Crystal record: BaCoV3O10 (P-1)

The starting structure is that of SrV4O10 (P-1), with the V on one of its sites replaced by Co, and Sr replaced by Ba.

Method
VASP relaxed the atoms and the lattice in PBE+U, with PBE PAW potentials (O, V_pv, Co, Ba_sv_GW), a 520 eV cutoff, Gaussian smearing of 0.05 eV, U = 3.25 eV on V d, U = 3.32 eV on Co d and 4×3×3 k-points along the computed cell's own vectors. r2SCAN was run once at that geometry, with no U, from the same starting spins. The spins are collinear and spin–orbit coupling is left out, so no moment has an orbital part. An atom's moment is the part within a sphere round it, so the atoms' moments needn't add up to the cell's. In a test, such moments on V to Ni lay typically 0.2 to 0.4 μB from measured ordered moments. In a test, a search of spin orders like the one below ended with antiparallel spins for three in four known antiferromagnets, and with parallel ones for seven in eight ferromagnets.

Computing times, on virtual CPUs of a shared server
Method | k-points | Work | Runs | Total CPU time
PBE+U (VASP) | 4×3×3 | 1 cell of 30 atoms, relaxed | 14 | 23 h
r2SCAN (VASP) | 4×3×3 | 1 cell of 30 atoms, fixed geometry | 1 | 2.5 h
A total includes any relaxation, mostly from another method's geometry, and further runs for band edges, spin states, other properties or references, whose cells and meshes can differ.

The PBE+U formation energy is against the pure elements, each relaxed by the same method but with no U on V or Co. It includes the fitted corrections of Wang et al. (2021) that the Materials Project uses: −0.687 eV for each O, −1.700 eV for each V and −1.638 eV for each Co. In a test on known compounds, such values lay typically 0.05 eV per atom from measured enthalpies, and over 0.18 in one case of ten. It doesn't show whether the crystal is stable against other compounds.

Structure
The crystal is triclinic (P-1). Its 30-atom cell in fractional coordinates:
a, b, c = 6.232, 7.426, 9.504 Å; α, β, γ = 89.59°, 87.37°, 73.03°
O 0.9268 0.0159 0.172
O 0.9179 0.5286 0.1709
O 0.8438 0.5335 0.5966
O 0.8344 0.0437 0.5922
O 0.8152 0.2949 0.3642
O 0.8077 0.8009 0.3705
O 0.5525 0.1219 0.8228
O 0.5445 0.5913 0.8471
O 0.539 0.6242 0.3918
O 0.5412 0.107 0.3828
O 0.4588 0.893 0.6172
O 0.461 0.3758 0.6082
O 0.4555 0.4087 0.1529
O 0.4475 0.8781 0.1772
O 0.1923 0.1991 0.6295
O 0.1848 0.7051 0.6358
O 0.1656 0.9563 0.4078
O 0.1562 0.4665 0.4034
O 0.0821 0.4714 0.8291
O 0.0732 0.9841 0.828
V 0.8838 0.5306 0.3475
V 0.5275 0.1222 0.6516
V 0.4725 0.8778 0.3484
V 0.1162 0.4694 0.6525
V 0.877 0.0363 0.3466
V 0.123 0.9637 0.6534
Co 0.5276 0.6143 0.668
Co 0.4724 0.3857 0.332
Ba 0.8034 0.2998 0.9758
Ba 0.1966 0.7002 0.0242

Spin moments in μB, in the same order of atoms:
PBE+U: 0.00 0.00 0.05 0.00 −0.05 0.00 0.00 0.48 −0.04 −0.04 0.04 0.04 −0.48 0.00 0.00 0.05 0.00 −0.05 0.00 0.00 −0.03 0.07 −0.07 0.03 −0.02 0.02 2.95 −2.95 0.00 0.00
r2SCAN: 0.00 −0.01 0.07 0.00 −0.06 0.00 0.00 0.55 −0.05 −0.05 0.05 0.05 −0.55 0.00 0.00 0.06 0.00 −0.07 0.01 0.00 0.00 0.06 −0.06 0.00 −0.02 0.02 2.88 −2.88 0.00 0.00

Results
Net spin moment of the 30-atom cell: PBE+U gives 0.00 μB, r2SCAN gives 0.00 μB
Formation energy: PBE+U gives −2.326 eV/atom
Volume: PBE+U gives 14.01 Å³ per atom

In PBE+U the state given has antiparallel spins that cancel, and a gap at the computed k-points. Its spins started with sizes of 4 μB on Co. The crystal was first relaxed from a start with parallel spins, and one other pattern of signs was then tried at that geometry. That lay 5 meV per atom of Co below the first state, so it was relaxed in its turn and is the one given. The first had parallel spins, with a net moment of 8.00 μB for this cell. So small a difference leaves the true order open. The same was done from low starting moments on Co, which ended 37 meV per atom higher, with up to 1.8 μB on Co. The relaxation kept the symmetry of the atoms and their starting spins. Any distortions of under 0.02 Å were then averaged out.